Mg3FCl5 (P3m1)

The starting structure is that of MgCl2 (R-3m), with 1/6 of the Cl replaced by F in one ordered arrangement.

PBE+D3(BJ): plane-wave DFT (GPAW), gave the structure
HSE06: hybrid DFT (VASP), at the PBE+D3(BJ) geometry
PET-MAD-S 1.6+D3(BJ): machine-learned potential, relaxed for itself

Computing times, on virtual CPUs of a shared server
Method | k-points | One run
PBE+D3(BJ) (GPAW) | 9×9×2 | 2 min on 2 CPUs
GLLB-SC (GPAW) | 9×9×2 | 1.9 min on 2 CPUs
HSE06 (VASP) | 5×5×1 | not given
PET-MAD-S 1.6+D3(BJ) | n/a | under 1 s on 1 CPU
One run is the wall time to compute the 9-atom cell from scratch, at fixed geometry with those k-points, plus any analysis of its bands, orbitals and charges, which differs between methods.

Property | PBE+D3(BJ) | HSE06 | PET-MAD-S 1.6+D3(BJ)
Band gap (eV) | 4.70 | 6.11 | n/a
Formation energy (eV/atom) | −2.211 | n/a | −2.426
Volume per atom (Å³) | 19.97 | n/a | 19.88
Bulk modulus (GPa) | n/a | n/a | 29

In PBE+D3(BJ) the gap is direct; the valence edge is mainly Cl p; the conduction edge is mainly Mg s and Cl s. GLLB-SC in the program GPAW disagrees on the band gap, giving 8.42 eV. Local-orbital PBE+D3(BJ) in the program CP2K has no result, as it failed a test of convergence.

At 0 K, PET-MAD-S 1.6+D3(BJ) finds no imaginary vibration in a supercell of 36 atoms.

{"space_group": "P3m1 (No. 156)", "abc_angstrom": [3.538, 3.538, 16.577], "angles": [90, 90, 120], "sites": [["F", "1b", 0.3333, 0.6667, 0.0746], ["Mg", "1a", 0, 0, 0.0279], ["Mg", "1c", 0.6667, 0.3333, 0.6716], ["Mg", "1b", 0.3333, 0.6667, 0.315], ["Cl", "1a", 0, 0, 0.7552], ["Cl", "1a", 0, 0, 0.2295], ["Cl", "1c", 0.6667, 0.3333, 0.3986], ["Cl", "1c", 0.6667, 0.3333, 0.9421], ["Cl", "1b", 0.3333, 0.6667, 0.5856]]}